Crystal record: MgSn2I6 (C2/m)

MgSn2I6 was derived from MgGe2I6 (C2/m) by replacing Ge by Sn.

VASP relaxed the cell in r2SCAN+rVV10, with PBE PAW potentials (Mg, Sn_d, I), a 500 eV cutoff, Gaussian smearing of 0.02 eV. That geometry also served for the hybrid HSE06 (VASP). A copy was also relaxed with rev-vdW-DF2 (VASP).

Computing times, on virtual CPUs of a shared Intel Xeon server
Method | k-points | One run
r2SCAN+rVV10 (VASP) | 6×3×6 | 3.4 min on 4 CPUs
rev-vdW-DF2 (VASP) | 6×3×6 | 2.7 min on 2 CPUs
r2SCAN+rVV10 (VASP, second run) | 6×3×6 | 7.9 min on 1 CPU
MS-PBEl (VASP) | 6×3×6 | 6 min on 2 CPUs
SCAN0 (VASP) | 3×2×3 | 1.8 min on 12 CPUs
HSE06 (VASP) | 3×2×3 | 2.1 min on 12 CPUs
One run is the wall time to compute the 9-atom cell from scratch, at fixed geometry with those k-points, plus any analysis of its bands, orbitals and charges, which differs between methods.

Spin-orbit coupling is left out of the properties listed below, though the crystal holds I. The formation energy's elemental references include the I2 molecule.

The crystal is monoclinic (C2/m). Its primitive cell in extended XYZ format, in Å:
9
Lattice="0 4.347 0 -2.2387 0 8.4886 9.3818 -2.1735 0.5405" pbc="T T T"
Mg 0 0 0
Sn 4.744 0 6.075
Sn 2.399 2.173 2.954
I 2.843 0 0.671
I 4.3 2.173 8.358
I 1.634 0 5.115
I 5.509 2.173 3.914
I -1.687 2.173 6.531
I 8.83 0 2.498

Band gap (eV): r2SCAN+rVV10 gives 2.33, HSE06 gives 2.70, rev-vdW-DF2 gives 2.06
Formation energy (eV/atom): r2SCAN+rVV10 gives −1.006, rev-vdW-DF2 gives −1.002
Volume per atom (Å³): r2SCAN+rVV10 gives 39.05, rev-vdW-DF2 gives 38.98
Harmonic-mean electron mass (m_e): r2SCAN+rVV10 gives 0.441, rev-vdW-DF2 gives 0.423
Harmonic-mean hole mass (m_e): r2SCAN+rVV10 gives 1.03, rev-vdW-DF2 gives 1.10

In r2SCAN+rVV10 the gap is indirect; the valence edge is mainly I p and Sn s; the conduction edge is mainly Sn p. SCAN0 typically makes a semiconductor's gap 0.7 eV too wide. The hybrid SCAN0 in the program VASP disagrees on the band gap, giving 3.50 eV.